Relaxed structures: SnSi4

The amount of Bi in SnSi4 was varied, by putting it in place of one Sn atom in cells of 30 and 20 atoms. In each cell the atoms and the lattice relaxed.

SnSi4 (C2/m), relaxed in LDA (SIESTA):
{"group": "C2/m", "cell": {"a": 13.193, "b": 3.975, "c": 9.738, "beta": 119.25}, "sites": [["Si", "4i", 0.0073, 0.5, 0.3836], ["Si", "4i", 0.0809, 0, 0.7598], ["Si", "4i", 0.0899, 0, 0.0052], ["Si", "4i", 0.2011, 0.5, 0.4342], ["Sn", "4i", 0.2038, 0.5, 0.1711]]}

Bi substituting for Sn in SnSi4 (C2/m), 16.7% Bi, relaxed in r2SCAN (VASP):
30
Lattice="-6.65 -6.0086 -0.011 -6.65 6.0086 -0.011 4.8222 0 -8.5349" pbc="T T T"
Si -0.64 -2.007 -8.5
Si -2.96 -1.926 -8.538
Si 3.69 -0.077 -8.527
Si -7.29 0.005 -8.511
Si -0.678 2.003 -8.487
Sn -6.587 -2.006 -7.091
Sn 0.063 0.004 -7.08
Sn -6.59 2.003 -7.086
Si -4.059 -2.006 -6.474
Si 2.591 0.003 -6.463
Si -4.064 2.003 -6.49
Si -3.563 -4.006 -5.265
Si -3.582 0.005 -5.269
Si -3.582 4.001 -5.269
Si -7.905 -1.99 -4.854
Si -1.255 -0.013 -4.843
Si -7.888 2.003 -4.841
Si -0.525 2.003 -3.82
Si -0.582 -2.006 -3.716
Si -7.232 0.003 -3.726
Si -4.877 -4.006 -3.288
Si -4.908 -0.012 -3.295
Si -4.908 4.018 -3.295
Si -4.421 -2.003 -2.064
Si -11.071 0 -2.075
Si -4.549 2.003 -2.082
Sn -1.89 -2.015 -1.475
Sn -8.54 0.012 -1.486
Bi -1.889 2.003 -1.468
Si -7.826 2.003 -0.046

Bi substituting for Sn in SnSi4 (C2/m), 16.7% Bi, relaxed in PBEsol (VASP):
30
Lattice="-6.6311 -6.005 -0.0093 -6.6311 6.005 -0.0093 4.8107 0 -8.5117" pbc="T T T"
Si -0.633 -2.007 -8.477
Si -2.953 -1.922 -8.512
Si 3.678 -0.08 -8.503
Si -7.264 0.006 -8.486
Si -0.669 2.002 -8.461
Sn -6.567 -2.004 -7.069
Sn 0.065 0.003 -7.06
Sn -6.568 2.002 -7.064
Si -4.05 2.002 -6.465
Si -4.048 -2.006 -6.447
Si 2.583 0.004 -6.438
Si -3.571 0.004 -5.255
Si -3.571 3.999 -5.255
Si -3.554 -4.003 -5.248
Si -7.881 -1.985 -4.836
Si -1.25 -0.016 -4.827
Si -7.863 2.002 -4.824
Si -0.527 2.002 -3.809
Si -0.579 -2.007 -3.704
Si -7.211 0.005 -3.714
Si -4.863 -4.003 -3.275
Si -4.89 -0.014 -3.286
Si -4.89 4.017 -3.286
Si -4.409 -2.002 -2.064
Si -11.04 0 -2.073
Si -4.531 2.002 -2.082
Sn -1.887 -2.016 -1.471
Sn -8.518 0.014 -1.481
Bi -1.884 2.002 -1.461
Si -7.805 2.002 -0.043

Bi substituting for Sn in SnSi4 (C2/m), 16.7% Bi, relaxed in LDA (SIESTA):
30
Lattice="-6.606 -5.9889 -0.0086 -6.606 5.9889 -0.0086 4.7932 0 -8.4787" pbc="T T T"
Si -2.941 -1.913 -8.477
Si 3.665 -0.084 -8.469
Si -0.628 -2.002 -8.441
Si -7.234 0.006 -8.45
Si -0.667 1.996 -8.426
Sn -6.542 -1.998 -7.04
Sn 0.064 0.002 -7.032
Sn -6.543 1.996 -7.034
Si -4.035 -2 -6.42
Si 2.571 0.004 -6.412
Si -4.036 1.996 -6.44
Si -3.541 -3.993 -5.228
Si -3.559 0.005 -5.237
Si -3.559 3.988 -5.237
Si -7.851 -1.979 -4.816
Si -1.245 -0.017 -4.808
Si -7.833 1.996 -4.803
Si -0.524 1.996 -3.798
Si -0.576 -2.001 -3.691
Si -7.182 0.005 -3.7
Si -4.842 -3.993 -3.259
Si -4.869 -0.014 -3.271
Si -4.869 4.006 -3.271
Si -4.391 -1.997 -2.055
Si -10.997 0 -2.064
Si -4.514 1.996 -2.073
Sn -1.879 -2.011 -1.467
Sn -8.485 0.014 -1.476
Bi -1.876 1.996 -1.456
Si -7.777 1.996 -0.045

Bi substituting for Sn in SnSi4 (C2/m), 25% Bi, relaxed in r2SCAN (VASP):
20
Lattice="6.6567 -2.0025 0.0299 -0.0007 -8.0125 -0.0057 -1.8557 1.9969 -8.5726" pbc="T T T"
Si -0.664 -6.014 -8.529
Si 3.661 -4.098 -8.532
Si -0.683 -2.012 -8.513
Si 3.677 0.093 -8.533
Sn 0.051 -4.016 -7.102
Sn 0.043 -0.005 -7.101
Si 2.574 -4.014 -6.465
Si 2.57 0.003 -6.476
Si 3.062 -6.016 -5.256
Si 3.064 -2.004 -5.273
Si 5.393 -6.026 -4.83
Si 5.386 -1.992 -4.829
Si -0.554 -2.008 -3.825
Si -0.588 -6.014 -3.738
Si 1.732 -6.025 -3.285
Si 1.743 -1.999 -3.295
Si 2.22 -8.02 -2.059
Si 2.095 -4.013 -2.083
Sn 4.755 -8.007 -1.472
Bi 4.755 -3.999 -1.432

Bi substituting for Sn in SnSi4 (C2/m), 25% Bi, relaxed in PBEsol (VASP):
20
Lattice="6.6221 -2.0173 0.0168 0.008 -8.0429 -0.0019 -1.8298 2.0104 -8.519" pbc="T T T"
Si -0.638 -6.035 -8.473
Si 3.662 -4.121 -8.488
Si -0.645 -2.012 -8.459
Si 3.658 0.082 -8.494
Sn 0.066 -4.026 -7.06
Sn 0.054 0.001 -7.057
Si 2.579 -4.029 -6.418
Si 2.566 -0.001 -6.429
Si 3.058 -6.039 -5.235
Si 3.057 -2.012 -5.249
Si 5.379 -6.055 -4.806
Si 5.372 -2.001 -4.801
Si -0.546 -2.011 -3.809
Si -0.573 -6.03 -3.715
Si 1.742 -6.047 -3.264
Si 1.749 -1.997 -3.274
Si 2.212 -8.044 -2.057
Si 2.11 -4.022 -2.085
Sn 4.735 -8.05 -1.472
Bi 4.745 -4.03 -1.433

Bi substituting for Sn in SnSi4 (C2/m), 25% Bi, relaxed in LDA (SIESTA):
20
Lattice="6.5984 -2.0113 0.0143 0.0083 -8.0178 -0.0022 -1.8202 2.0039 -8.485" pbc="T T T"
Si 3.652 -4.11 -8.455
Si 3.648 0.083 -8.461
Si -0.631 -6.016 -8.438
Si -0.639 -2.006 -8.423
Sn 0.068 -4.015 -7.031
Sn 0.056 0.002 -7.028
Si 2.569 -4.017 -6.393
Si 2.557 -0.001 -6.404
Si 3.048 -6.021 -5.217
Si 3.047 -2.006 -5.231
Si 5.362 -6.038 -4.79
Si 5.354 -1.994 -4.785
Si -0.54 -2.004 -3.801
Si -0.569 -6.012 -3.7
Si 1.739 -6.029 -3.251
Si 1.747 -1.99 -3.261
Si 2.1 -4.01 -2.077
Si 2.207 -8.019 -2.049
Sn 4.719 -8.025 -1.469
Bi 4.729 -4.018 -1.434
